Crystal record: Al2V2O7 (C2/c)

The starting structure is a calculated one from the Alexandria database (agm005570652).

We optimised the atoms and lattice with plane-wave r2SCAN in our DFT code, keeping the symmetry. We then ran G0W0@r2SCAN (VASP) on the result. For comparison we relaxed it with PBEsol (our DFT code).

Computing times, on virtual CPUs of a shared AMD EPYC server
Method | k-points | One run
r2SCAN (our DFT code) | 4×4×2 | 90 s on 1 CPU
r2SCAN (VASP) | 4×4×2 | not given
PBEsol (our DFT code) | 4×4×2 | 35 s on 1 CPU
r2SCAN+D3(BJ)-ATM (our DFT code) | 4×4×2 | 51 s on 1 CPU
MGGAC (VASP) | 4×4×2 | not given
HISS (our DFT code) | 2×2×1 | 75 s on 1 CPU
HSE06 (our DFT code) | 2×2×1 | 50 s on 1 CPU
G0W0@r2SCAN (VASP) | 4×4×2 | not given
PBEsol+DMFT (w2dynamics) | 8×8×4 | not given
One run is the wall time to compute the 22-atom cell from scratch, at fixed geometry with those k-points, plus any analysis of its bands, orbitals and charges, which differs between methods. DMFT's k-points and times are for primitive cells, which can have fewer atoms, and one run covers its bands and all the iterations of its loop.

The G0W0@r2SCAN gap is rough, as its basis and k-mesh aren't fully converged. Bulk Al2V2O7 was computed with parallel spins. At its relaxed geometry under PBEsol, the lower of two antiparallel starts ends within 15 meV per magnetic atom, so the true order is left open.

data_Al2V2O7
_symmetry_space_group_name_H-M 'C2/c'
_symmetry_Int_Tables_number 15
_cell_length_a 6.466
_cell_length_b 8.013
_cell_length_c 10.086
_cell_angle_alpha 90
_cell_angle_beta 107
_cell_angle_gamma 90
loop_
_atom_site_label
_atom_site_fract_x
_atom_site_fract_y
_atom_site_fract_z
O1 0 0.4932 0.25
O2 0.0498 0.0299 0.1266
O3 0.3271 0.2089 0.3897
O4 0.2206 0.34 0.0873
Al1 0.4499 0.3287 0.0153
V1 0.2658 0.0234 0.3009

Property | Method and value
Band gap (eV) | r2SCAN gives 0.56, G0W0@r2SCAN gives 1.75, PBEsol gives 0.35
Formation energy (eV/atom) | r2SCAN gives −2.864, PBEsol gives −2.639
Spin moment per atom (μB) | r2SCAN gives 0.18, PBEsol gives 0.18
Volume per atom (Å³) | r2SCAN gives 11.36, PBEsol gives 11.28

In r2SCAN the valence edge is mainly V d and O p; the conduction edge is mainly V d. The hybrid HISS in our DFT code disagrees on the band gap, giving 3.67 eV. The hybrid HSE06 in our DFT code disagrees on the band gap, giving 2.44 eV. Dynamical mean-field theory (PBEsol+DMFT in w2dynamics; U = 5.8 eV and J = 0.64 eV on V d; a static U of 8 eV on O p) describes the paramagnet at 600 K. Such results depend on U and J, and some true Mott insulators stay metals. The paramagnet is a metal whose quasiparticles are damped, so its mass enhancement is rough. It has a mass enhancement of 3.0 and unscreened d moments of up to 0.8 μB.

At 0 K, PBEsol finds no imaginary vibration at the zone centre.